Tetragonal Zr2AuCu from first principles

This crystal was derived from Zr2AuZn (I4/mmm) by replacing Zn by Cu.

Our DFT code relaxed the cell in PBEsol, with our DFT code's soft PAW datasets, plane waves to 420 eV, Gaussian smearing of 0.1 eV. A copy was also relaxed with the hybrid HSE06 (our DFT code).

Computing times, on virtual CPUs of a shared AMD EPYC server
Method | k-points | One run
PBEsol (our DFT code) | 13×13×13 | 28 s on 1 CPU
r2SCAN (our DFT code) | 13×13×13 | 60 s on 1 CPU
SCAN+rVV10 (VASP) | 13×13×13 | not given
HSE06 (our DFT code) | 11×11×11 | 30 s on 12 CPUs
HSE12 (our DFT code) | 11×11×11 | 30 s on 12 CPUs
One run is the wall time to compute the 4-atom cell from scratch, at fixed geometry with those k-points, plus any analysis of its bands, orbitals and charges, which differs between methods.

In a related crystal, the Drude plasma energy (mean over directions) still moved with a finer grid through the Fermi surface. The plasma energy is the unscreened one, from the bands' slopes on the Fermi surface, which was sampled on a fine grid of its own, and not on the k-mesh. It is not the plasmon's energy, which is shifted by transitions between bands. Among metals that have been measured, Drude fits to optical data mostly come within 10% of such values for simple and noble metals. They are up to about 40% lower for transition metals and their compounds, and lower still for strongly correlated ones. The mean over directions is a root mean square. Spin-orbit coupling can matter with Au: in tests on metals with 5d elements, it lowered the plasma energy by 5% typically and 17% at most. The resistivity is only the part that phonons cause in a perfect, ordered crystal, by the Boltzmann equation with harmonic phonons and no thermal expansion. In tests, half of 74 compounds measured 1.1 to 2 times r2SCAN's value, or 1.2 to 2.1 times PBEsol's, in part from their defects. A quarter measured more, carbides often several times as much, and a few about a third less than was computed. Spin-orbit coupling is left out, and can matter with Au: in tests with Ta, W, Re, Ir and Pt, leaving it out put the resistivity 4 to 36% low. With a mean free path under about 3 nm a real metal's resistivity begins to saturate. That is left out, and may be why PBEsol puts titanium's and vanadium's about 25% high. The mean over directions is the inverse of the mean conductivity, and is near a polycrystal's value. HSE06 tends to make a metal's bands too wide and its moments too large, so a GGA is often nearer to measurement.

The crystal is tetragonal (I4/mmm). Its primitive cell in extended XYZ format, in Å:
4
Lattice="-2.0973 2.0973 4.0364 2.0973 -2.0973 4.0364 2.0973 2.0973 -4.0364" pbc="T T T"
Cu 0 0 4.036
Zr 0 2.097 2.018
Zr 2.097 0 2.018
Au 0 0 0

Property | Method and value
Formation energy (eV/atom) | PBEsol gives −0.312, HSE06 gives −0.229
Volume per atom (Å³) | PBEsol gives 17.75, HSE06 gives 18.54
Resistivity from phonons at 300 K (mean over directions), in μΩ cm | PBEsol gives 26.5
Drude plasma energy (mean over directions), in eV | PBEsol gives 6.57

It has no band gap in PBEsol, and the states at the Fermi level are mainly Zr d. It has none in HSE06 or HSE12 either.

At 0 K, PBEsol finds no imaginary vibration in a supercell of 256 atoms, though the machine-learned potential PET-OMat-S finds almost no stiffness against one strain.